Relaxed structures from a DFT study of a vacancy on O's site in Ga2O3 (C2/m); threefold (two octahedral Ga neighbors) O site

They can include metastable forms, forms that only their symmetry keeps from distorting, and reference structures, such as a clean host or a free molecule. Many lattices were held, and may come from another functional.

A supercell with the defect (36 Ga and 53 O atoms, charge +2), relaxed in r2SCAN:
89
Lattice="0 9.1397 0 7.5287 4.5699 -5.651 -10.8849 0 -5.6579" pbc="T T T"
Ga -3.013 4.57 -10.547
O -3.603 9.139 -9.88
O -3.673 6.084 -9.834
O -3.672 12.193 -9.836
Ga -2.614 7.592 -9.619
Ga -2.615 10.686 -9.619
O -5.958 4.571 -9.087
O 0.182 6.083 -9.097
O -5.917 7.638 -9.077
O 0.22 9.141 -9.102
O -5.917 10.644 -9.077
O 0.185 12.197 -9.097
O -2.178 7.581 -7.823
O -2.178 10.699 -7.823
Ga -5.459 4.571 -7.327
Ga 0.697 6.099 -7.332
Ga -5.416 7.626 -7.313
Ga 0.715 9.141 -7.332
Ga -5.415 10.657 -7.313
Ga 0.699 12.183 -7.331
O -4.408 3.069 -7.061
O -4.409 6.075 -7.061
O 1.684 4.572 -7.031
O 1.704 7.611 -7.036
O -4.414 9.141 -6.999
O 1.705 10.671 -7.036
Ga -8.608 1.525 -6.773
Ga -8.609 7.614 -6.773
Ga -8.684 4.57 -6.684
Ga 3.584 4.57 -6.651
Ga 3.626 7.625 -6.699
Ga -2.509 9.141 -6.712
Ga 3.626 10.654 -6.698
Ga -2.614 2.891 -6.502
Ga -2.615 6.252 -6.501
O -0.697 3.088 -6.057
O -0.697 6.054 -6.056
O -6.757 1.528 -6.014
O -6.779 4.57 -6.01
O -6.757 7.613 -6.014
O 5.51 7.615 -5.987
O -0.637 9.14 -6.022
O 5.51 10.665 -5.987
O 5.586 4.57 -5.941
O -2.73 4.571 -5.395
O -8.809 9.14 -5.409
O -8.841 3.028 -5.307
O -8.841 6.112 -5.307
O 3.44 6.086 -5.289
O 3.459 9.14 -5.323
O 3.44 12.194 -5.289
O -2.709 7.66 -5.225
O -2.708 10.623 -5.226
Ga -6.958 3.042 -4.612
Ga -0.789 4.571 -4.601
Ga -6.958 6.099 -4.612
Ga 5.282 6.122 -4.554
Ga -0.78 7.619 -4.61
Ga -6.96 9.14 -4.598
Ga 5.37 9.141 -4.599
Ga -0.78 10.664 -4.61
Ga 5.282 12.159 -4.554
O -5.028 3.031 -4.289
O 1.103 4.57 -4.307
O -5.028 6.108 -4.289
O 1.105 7.616 -4.281
O 1.105 10.663 -4.283
O -5.059 9.14 -4.24
Ga 2.094 3.053 -3.991
Ga -4.068 4.57 -3.991
Ga 2.094 6.086 -3.991
Ga 2.122 9.14 -4.032
Ga -4.065 1.506 -3.917
Ga -4.065 7.634 -3.917
O -1.192 9.142 -3.504
O -1.138 3.04 -3.448
O -1.139 6.102 -3.448
O 2.596 9.139 -2.264
O -3.523 1.503 -2.169
O 2.55 3.058 -2.216
O -3.544 4.57 -2.234
O 2.551 6.081 -2.216
O -3.523 7.636 -2.168
Ga -0.788 9.14 -1.769
Ga -0.684 3.035 -1.648
Ga -0.684 6.106 -1.648
O 0.297 4.571 -1.374
O 0.281 1.461 -1.288
O 0.281 7.68 -1.289

A supercell with the defect (64 Ga and 95 O atoms, charge +2), relaxed in r2SCAN:
159
Lattice="0 -12.1863 0 10.8849 0 5.6579 -2.7817 -6.0931 11.3065" pbc="T T T"
Ga 0.279 -12.189 0.671
O -0.279 -7.647 1.401
O -0.279 -4.542 1.402
O -0.339 -10.682 1.462
O -0.34 -1.508 1.464
Ga 0.724 -9.182 1.695
Ga 0.688 -6.094 1.652
Ga 0.723 -3.007 1.695
O 3.527 -10.68 2.212
O 3.562 -7.625 2.212
O 3.562 -4.562 2.212
O 3.527 -1.507 2.212
O 1.193 -6.093 3.425
O 1.156 -9.162 3.488
O 1.156 -3.025 3.488
Ga 4.039 -10.657 3.976
Ga 4.052 -7.618 3.987
Ga 4.052 -4.568 3.987
Ga 4.039 -1.529 3.975
O 5.022 -12.186 4.28
O 5.042 -9.149 4.277
O 5.043 -6.093 4.274
O 5.042 -3.037 4.277
Ga 6.922 -12.185 4.625
Ga 6.961 -9.134 4.6
Ga 0.834 -7.579 4.596
Ga 6.96 -6.092 4.603
Ga 0.833 -4.607 4.596
Ga 6.96 -3.051 4.599
Ga 0.732 -13.881 4.808
Ga 0.732 -10.491 4.808
O 2.64 -13.662 5.237
O 2.641 -10.71 5.237
O 8.846 -9.148 5.317
O 2.708 -7.63 5.306
O 8.86 -6.093 5.303
O 2.708 -4.555 5.306
O 8.846 -3.038 5.317
O 8.944 -12.186 5.352
O 0.603 -12.186 5.893
O 6.782 -10.679 6.01
O 6.796 -7.62 6.003
O 0.666 -6.093 5.996
O 6.796 -4.566 6.003
O 6.782 -1.507 6.01
O 0.635 -9.08 6.088
O 0.635 -3.105 6.088
Ga 2.559 -12.186 6.668
Ga 8.619 -10.633 6.75
Ga 8.693 -7.613 6.697
Ga 2.558 -6.092 6.718
Ga 8.693 -4.574 6.697
Ga 2.555 -9.103 6.75
Ga 2.556 -3.081 6.75
Ga 8.618 -1.555 6.75
O -1.673 -13.711 6.989
O 4.449 -12.186 7.01
O -1.673 -10.659 6.989
O 4.455 -9.145 7.016
O 4.463 -6.093 7.028
O 4.455 -3.04 7.016
O -1.717 -7.593 7.055
O -1.717 -4.59 7.054
Ga 5.444 -13.703 7.331
Ga -0.705 -12.185 7.32
Ga 5.444 -10.668 7.33
Ga 5.462 -7.618 7.313
Ga -0.68 -6.092 7.285
Ga 5.462 -4.567 7.313
Ga -0.748 -15.251 7.359
Ga -0.748 -9.118 7.359
O 2.169 -13.7 7.829
O 2.168 -10.672 7.829
O 8.27 -12.187 7.875
O 8.295 -9.119 7.883
O 2.195 -7.6 7.887
O 8.343 -6.094 7.857
O 2.195 -4.585 7.887
O 8.294 -3.069 7.883
O -0.186 -6.092 9.049
O -0.24 -15.233 9.11
O 5.918 -13.702 9.102
O -0.222 -12.185 9.087
O 5.918 -10.669 9.102
O -0.24 -9.137 9.111
O 5.914 -7.626 9.093
O 5.914 -4.558 9.093
Ga 2.631 -13.7 9.626
Ga 8.776 -12.186 9.638
Ga 2.631 -10.671 9.626
Ga 8.796 -9.131 9.644
Ga 8.804 -6.093 9.63
Ga 8.796 -3.055 9.644
Ga 2.681 -7.613 9.663
Ga 2.681 -4.571 9.663
O 3.642 -15.212 9.916
O 9.82 -13.698 9.893
O 3.639 -12.185 9.911
O 9.82 -10.675 9.893
O 3.642 -9.159 9.916
O 9.801 -7.616 9.956
O 3.668 -6.092 9.951
O 9.801 -4.57 9.956
Ga -0.514 -16.763 10.218
Ga -0.514 -7.607 10.218
Ga 5.572 -6.092 10.237
Ga 5.551 -15.223 10.253
Ga -0.584 -13.705 10.28
Ga 5.554 -12.185 10.268
Ga -0.584 -10.665 10.28
Ga 5.551 -9.148 10.253
O 1.302 -13.715 10.948
O 1.302 -10.656 10.948
O 7.454 -6.093 10.922
O 1.332 -16.764 10.961
O 7.463 -15.22 10.95
O 7.459 -12.185 10.956
O 7.463 -9.151 10.951
O 1.333 -7.608 10.961
O 5.389 -7.638 11.648
O -0.731 -6.093 11.565
O 5.389 -4.547 11.648
O -0.752 -15.262 11.666
O 5.396 -13.709 11.672
O -0.749 -12.186 11.657
O 5.396 -10.662 11.672
O -0.752 -9.111 11.666
Ga 7.275 -7.634 12.3
Ga 7.275 -4.551 12.3
Ga 1.143 -15.241 12.359
Ga 7.276 -13.709 12.366
Ga 1.142 -12.187 12.364
Ga 7.277 -10.663 12.366
Ga 1.143 -9.133 12.359
Ga 1.154 -6.093 12.372
O 3.054 -15.246 12.703
O 3.051 -12.186 12.679
O 3.054 -9.126 12.703
O 3.065 -6.093 12.715
Ga 4.073 -16.759 12.984
Ga 4.044 -13.712 12.972
Ga 4.044 -10.661 12.972
Ga 4.073 -7.613 12.984
O 6.843 -6.093 13.414
O 6.976 -15.251 13.535
O 6.955 -12.186 13.52
O 6.976 -9.12 13.536
O 4.534 -13.711 14.747
O 4.534 -10.661 14.747
O 4.563 -16.774 14.769
O 4.563 -7.598 14.77
Ga 7.274 -6.092 15.137
Ga 7.41 -15.256 15.325
Ga 7.409 -12.185 15.299
Ga 7.41 -9.115 15.326
O 8.399 -13.721 15.588
O 8.399 -10.649 15.588
O 8.364 -16.845 15.683
O 8.363 -7.525 15.686

A supercell with the defect (36 Ga and 53 O atoms, charge +2), relaxed in HSE06:
89
Lattice="0 9.1259 0 7.529 4.563 -5.6313 -10.8985 0 -5.6559" pbc="T T T"
Ga -3.005 4.564 -10.48
O -3.628 9.126 -9.872
O -3.692 6.079 -9.838
O -3.692 12.174 -9.839
Ga -2.646 7.586 -9.607
Ga -2.646 10.666 -9.608
O -5.957 4.564 -9.075
O 0.177 6.072 -9.083
O -5.92 7.623 -9.069
O 0.217 9.127 -9.084
O -5.919 10.631 -9.069
O 0.179 12.181 -9.082
O -2.22 7.568 -7.815
O -2.22 10.684 -7.815
Ga -5.473 4.564 -7.317
Ga 0.676 6.089 -7.318
Ga -5.432 7.613 -7.308
Ga 0.695 9.127 -7.315
Ga -5.432 10.641 -7.308
Ga 0.677 12.165 -7.317
O -4.427 3.064 -7.054
O -4.428 6.065 -7.054
O 1.654 4.564 -7.015
O 1.673 7.599 -7.021
O -4.439 9.127 -6.992
O 1.674 10.655 -7.021
Ga -8.636 1.525 -6.78
Ga -8.636 7.602 -6.78
Ga -8.713 4.563 -6.687
Ga 3.6 7.615 -6.689
Ga -2.532 9.126 -6.711
Ga 3.6 10.638 -6.689
Ga 3.558 4.564 -6.641
Ga -2.64 2.879 -6.482
Ga -2.641 6.248 -6.481
O -0.725 3.084 -6.057
O -0.725 6.044 -6.056
O -6.784 1.526 -6.027
O -6.804 4.564 -6.021
O -6.784 7.602 -6.027
O 5.489 7.605 -5.986
O -0.665 9.127 -6.018
O 5.489 10.648 -5.986
O 5.553 4.563 -5.943
O -2.756 4.563 -5.385
O -8.832 9.127 -5.408
O -8.864 3.026 -5.3
O -8.864 6.101 -5.3
O 3.421 6.077 -5.27
O 3.439 9.127 -5.307
O 3.421 12.176 -5.27
O -2.731 7.646 -5.209
O -2.731 10.608 -5.209
Ga -6.984 3.038 -4.613
Ga -0.806 4.564 -4.595
Ga -6.983 6.089 -4.613
Ga -0.8 7.609 -4.593
Ga -6.977 9.127 -4.602
Ga 5.355 9.127 -4.59
Ga -0.8 10.644 -4.593
Ga 5.267 6.109 -4.549
Ga 5.267 12.145 -4.549
O -5.051 3.027 -4.298
O 1.084 4.563 -4.304
O -5.051 6.099 -4.298
O 1.087 7.605 -4.283
O 1.087 10.647 -4.284
O -5.079 9.126 -4.248
Ga 2.066 3.049 -3.991
Ga -4.103 4.563 -3.995
Ga 2.066 6.078 -3.991
Ga 2.094 9.126 -4.032
Ga -4.099 1.505 -3.92
Ga -4.099 7.622 -3.92
O -1.189 9.127 -3.485
O -1.142 3.037 -3.443
O -1.143 6.09 -3.443
O 2.561 9.126 -2.269
O -3.575 1.504 -2.176
O 2.517 3.054 -2.22
O -3.591 4.564 -2.243
O 2.518 6.073 -2.22
O -3.575 7.623 -2.175
Ga -0.786 9.127 -1.752
Ga -0.694 3.032 -1.647
Ga -0.695 6.095 -1.647
O 0.279 4.564 -1.371
O 0.268 1.466 -1.296
O 0.267 7.661 -1.297

A supercell with the defect (36 Ga and 53 O atoms, charge +2), relaxed in PBEsol:
89
Lattice="0 9.148 0 7.5225 4.574 -5.6366 -10.8866 0 -5.6577" pbc="T T T"
Ga -3.036 4.574 -10.533
O -3.624 9.147 -9.871
O -3.695 6.087 -9.817
O -3.695 12.208 -9.819
Ga -2.641 7.598 -9.612
Ga -2.641 10.697 -9.613
O -5.988 4.576 -9.082
O 0.152 6.089 -9.089
O -5.945 7.646 -9.074
O 0.192 9.149 -9.093
O -5.944 10.653 -9.074
O 0.155 12.209 -9.089
O -2.191 7.585 -7.82
O -2.191 10.71 -7.821
Ga -5.476 4.576 -7.326
Ga 0.677 6.105 -7.327
Ga -5.432 7.634 -7.313
Ga 0.697 9.149 -7.326
Ga -5.431 10.666 -7.313
Ga 0.679 12.193 -7.327
O -4.428 3.072 -7.062
O -4.43 6.081 -7.062
O 1.66 4.576 -7.026
O 1.681 7.617 -7.03
O -4.433 9.15 -6.998
O 1.682 10.681 -7.03
Ga -8.625 1.526 -6.782
Ga -8.625 7.622 -6.782
Ga -8.703 4.574 -6.688
Ga 3.605 7.632 -6.695
Ga -2.527 9.148 -6.718
Ga 3.605 10.664 -6.695
Ga 3.56 4.574 -6.645
Ga -2.636 2.892 -6.498
Ga -2.638 6.258 -6.496
O -0.717 3.091 -6.053
O -0.717 6.058 -6.052
O -6.774 1.528 -6.016
O -6.797 4.574 -6.011
O -6.774 7.622 -6.016
O 5.489 7.622 -5.979
O -0.656 9.148 -6.018
O 5.489 10.674 -5.979
O 5.566 4.574 -5.932
O -2.752 4.574 -5.396
O -8.828 9.149 -5.417
O -8.859 3.031 -5.312
O -8.859 6.119 -5.313
O 3.419 6.093 -5.285
O 3.438 9.149 -5.321
O 3.419 12.206 -5.284
O -2.73 7.668 -5.224
O -2.729 10.631 -5.225
Ga -6.977 3.044 -4.612
Ga -0.808 4.575 -4.596
Ga -6.977 6.105 -4.613
Ga -0.799 7.626 -4.605
Ga -6.976 9.149 -4.598
Ga 5.351 9.149 -4.591
Ga -0.799 10.673 -4.605
Ga 5.262 6.128 -4.545
Ga 5.262 12.172 -4.545
O -5.046 3.033 -4.294
O 1.085 4.574 -4.305
O -5.045 6.114 -4.294
O 1.087 7.623 -4.277
O 1.087 10.673 -4.279
O -5.075 9.148 -4.242
Ga 2.071 3.057 -3.989
Ga -4.092 4.574 -3.994
Ga 2.071 6.092 -3.989
Ga 2.1 9.148 -4.032
Ga -4.086 1.507 -3.918
Ga -4.087 7.641 -3.917
O -1.219 9.15 -3.503
O -1.162 3.044 -3.449
O -1.163 6.108 -3.448
O 2.588 9.148 -2.269
O -3.532 1.504 -2.174
O 2.54 3.061 -2.217
O -3.555 4.574 -2.242
O 2.541 6.086 -2.217
O -3.533 7.643 -2.173
Ga -0.798 9.149 -1.772
Ga -0.697 3.038 -1.652
Ga -0.697 6.112 -1.652
O 0.279 4.575 -1.378
O 0.266 1.465 -1.292
O 0.265 7.686 -1.293
